Relaxed structures: MnAu3

Films of MnAu3 with (0001) faces were cut to different thicknesses. Each has the bulk's composition, and bare surfaces. The in-plane lattice was held at the bulk's, and all atoms relaxed.

MnAu3 (P63/mmc), spin-polarized, not the ground state, relaxed in PBEsol:
{"group": "P6_3/mmc", "cell": {"a": 5.686, "c": 4.677}, "sites": [["Au", "6h", 0.1688, 0.3376, 0.75], ["Mn", "2c", "1/3", "2/3", 0.25]]}

MnAu3 (P63/mmc), spin-polarized, not the ground state, relaxed in r2SCAN:
{"group": "P6_3/mmc", "cell": {"a": 5.759, "c": 4.743}, "sites": [["Au", "6h", 0.1685, 0.337, 0.75], ["Mn", "2c", "1/3", "2/3", 0.25]]}

The (0001) surface of MnAu3 (P63/mmc), 4.7 Å film, spin-polarized, not the ground state, relaxed in PBEsol:
8
Lattice="5.6863 0 0 -2.8431 4.9244 0 0 0 15.3384" pbc="T T F"
Au 0 1.639 6.359
Au -1.424 4.105 6.359
Au 1.424 4.105 6.359
Mn 2.843 1.641 6.782
Mn 0 3.283 8.556
Au 1.419 0.819 8.979
Au 4.267 0.819 8.979
Au 2.843 3.286 8.979

The (0001) surface of MnAu3 (P63/mmc), 4.7 Å film, spin-polarized, not the ground state, relaxed in r2SCAN:
8
Lattice="5.7589 0 0 -2.8794 4.9873 0 0 0 15.3384" pbc="T T F"
Au 0 1.658 6.311
Au -1.444 4.158 6.311
Au 1.444 4.158 6.311
Mn 2.879 1.662 6.798
Mn 0 3.325 8.541
Au 1.436 0.829 9.027
Au 4.323 0.829 9.027
Au 2.879 3.329 9.027

The (0001) surface of MnAu3 (P63/mmc), 7.0 Å film, spin-polarized, not the ground state, relaxed in PBEsol:
12
Lattice="5.6863 0 0 -2.8431 4.9244 0 0 0 17.6768" pbc="T T F"
Au 0 1.66 6.459
Au -1.405 4.094 6.459
Au 1.405 4.094 6.459
Mn 2.843 1.641 6.598
Au 1.432 0.827 8.838
Au 4.254 0.827 8.838
Mn 0 3.283 8.838
Au 2.843 3.271 8.838
Mn 2.843 1.641 11.079
Au 0 1.66 11.218
Au -1.405 4.094 11.218
Au 1.405 4.094 11.218

The (0001) surface of MnAu3 (P63/mmc), 7.0 Å film, spin-polarized, not the ground state, relaxed in r2SCAN:
12
Lattice="5.7589 0 0 -2.8794 4.9873 0 0 0 17.6768" pbc="T T F"
Au 0 1.682 6.428
Au -1.422 4.146 6.428
Au 1.422 4.146 6.428
Mn 2.879 1.662 6.565
Au 1.451 0.838 8.838
Au 4.308 0.838 8.838
Mn 0 3.325 8.838
Au 2.879 3.312 8.838
Mn 2.879 1.662 11.112
Au 0 1.682 11.249
Au -1.422 4.146 11.249
Au 1.422 4.146 11.249

The (0001) surface of MnAu3 (P63/mmc), 9.4 Å film, spin-polarized, not the ground state, relaxed in PBEsol:
16
Lattice="5.6863 0 0 -2.8431 4.9244 0 0 0 20.0152" pbc="T T F"
Au 0 1.656 6.453
Au -1.409 4.096 6.453
Au 1.409 4.096 6.453
Mn 2.843 1.641 6.598
Mn 0 3.283 8.776
Au 1.441 0.832 8.855
Au 4.245 0.832 8.855
Au 2.843 3.26 8.855
Mn 2.843 1.641 11.239
Au 0 1.664 11.16
Au -1.402 4.092 11.16
Au 1.402 4.092 11.16
Mn 0 3.283 13.417
Au 1.434 0.828 13.562
Au 4.252 0.828 13.562
Au 2.843 3.268 13.562

The (0001) surface of MnAu3 (P63/mmc), 9.4 Å film, spin-polarized, not the ground state, relaxed in r2SCAN:
16
Lattice="5.7589 0 0 -2.8794 4.9873 0 0 0 20.0152" pbc="T T F"
Au 0 1.677 6.389
Au -1.427 4.149 6.389
Au 1.427 4.149 6.389
Mn 2.879 1.662 6.538
Au 1.461 0.843 8.844
Au 4.298 0.843 8.844
Mn 0 3.325 8.752
Au 2.879 3.301 8.844
Au 0 1.687 11.171
Au -1.419 4.144 11.171
Au 1.419 4.144 11.171
Mn 2.879 1.662 11.263
Mn 0 3.325 13.477
Au 1.452 0.838 13.626
Au 4.307 0.838 13.626
Au 2.879 3.311 13.626

The (0001) surface of MnAu3 (P63/mmc), 11.7 Å film, spin-polarized, not the ground state, relaxed in PBEsol:
20
Lattice="5.6863 0 0 -2.8431 4.9244 0 0 0 22.3536" pbc="T T F"
Au 0 1.659 6.46
Au -1.406 4.095 6.46
Au 1.406 4.095 6.46
Mn 2.843 1.641 6.591
Mn 0 3.283 8.791
Au 1.438 0.83 8.853
Au 4.249 0.83 8.853
Au 2.843 3.264 8.853
Mn 2.843 1.641 11.177
Au 0 1.67 11.177
Au -1.397 4.089 11.177
Au 1.397 4.089 11.177
Au 1.438 0.83 13.501
Au 4.249 0.83 13.501
Au 2.843 3.264 13.501
Mn 0 3.283 13.563
Mn 2.843 1.641 15.762
Au 0 1.659 15.894
Au -1.406 4.095 15.894
Au 1.406 4.095 15.894

The (0001) surface of MnAu3 (P63/mmc), 11.7 Å film, spin-polarized, not the ground state, relaxed in r2SCAN:
20
Lattice="5.7589 0 0 -2.8794 4.9873 0 0 0 22.3536" pbc="T T F"
Au 0 1.68 6.397
Au -1.425 4.147 6.397
Au 1.425 4.147 6.397
Mn 2.879 1.662 6.526
Mn 0 3.325 8.747
Au 1.455 0.84 8.827
Au 4.304 0.84 8.827
Au 2.879 3.307 8.827
Au 0 1.692 11.177
Mn 2.879 1.662 11.177
Au -1.414 4.141 11.177
Au 1.414 4.141 11.177
Au 1.455 0.84 13.526
Au 4.304 0.84 13.526
Au 2.879 3.307 13.526
Mn 0 3.325 13.607
Mn 2.879 1.662 15.828
Au 0 1.68 15.956
Au -1.425 4.147 15.956
Au 1.425 4.147 15.956
